Sr2NbWO6 (P4/m)

The starting structure is that of SrNbO3 (P4/mbm), with half of the Nb replaced by W in one ordered arrangement.

LDA: plane-wave DFT (VASP), gave the structure
PET-OMat-S: machine-learned potential, relaxed for itself

Computing times, on virtual CPUs of a shared server
Method | k-points | One run
LDA (VASP) | 6×6×9 | 4 min on 1 CPU
MS2 (VASP) | 6×6×9 | 6.3 min on 2 CPUs
PET-OMat-S | n/a | under 1 s on 1 CPU
One run is the wall time to compute the 10-atom cell from scratch, at fixed geometry with those k-points, plus any analysis of its bands, orbitals and charges, which differs between methods.

A machine-learned potential finds that this structure, once disturbed, distorts and gains at least 14 meV per atom. The density of states is a broadened average over interpolated bands, and can be 20% or more from the value at the Fermi level itself.

The crystal is tetragonal (P4/m). Its primitive cell in POSCAR format:
Sr2NbWO6
1.0
-5.5964 0 0
0 -5.5964 0
0 0 3.9718
O Sr Nb W
6 2 1 1
Direct
0.7704 0.2722 0.5
0 0 0
0.2296 0.7278 0.5
0.2722 0.2296 0.5
0.5 0.5 0
0.7278 0.7704 0.5
0.5 0 0
0 0.5 0
0 0 0.5
0.5 0.5 0.5

Property | Method and value
Formation energy (eV/atom) | LDA gives −3.055
Volume per atom (Å³) | LDA gives 12.44, PET-OMat-S gives 13.76
Bulk modulus (GPa) | PET-OMat-S gives 157
Density of states at E_F (states/eV per atom) | LDA gives 0.24

It has no band gap in LDA, and the states at the Fermi level are mainly W d and Nb d.

At 0 K, PET-OMat-S finds it unstable, with imaginary vibration in a supercell of 80 atoms (down to 111i cm⁻¹).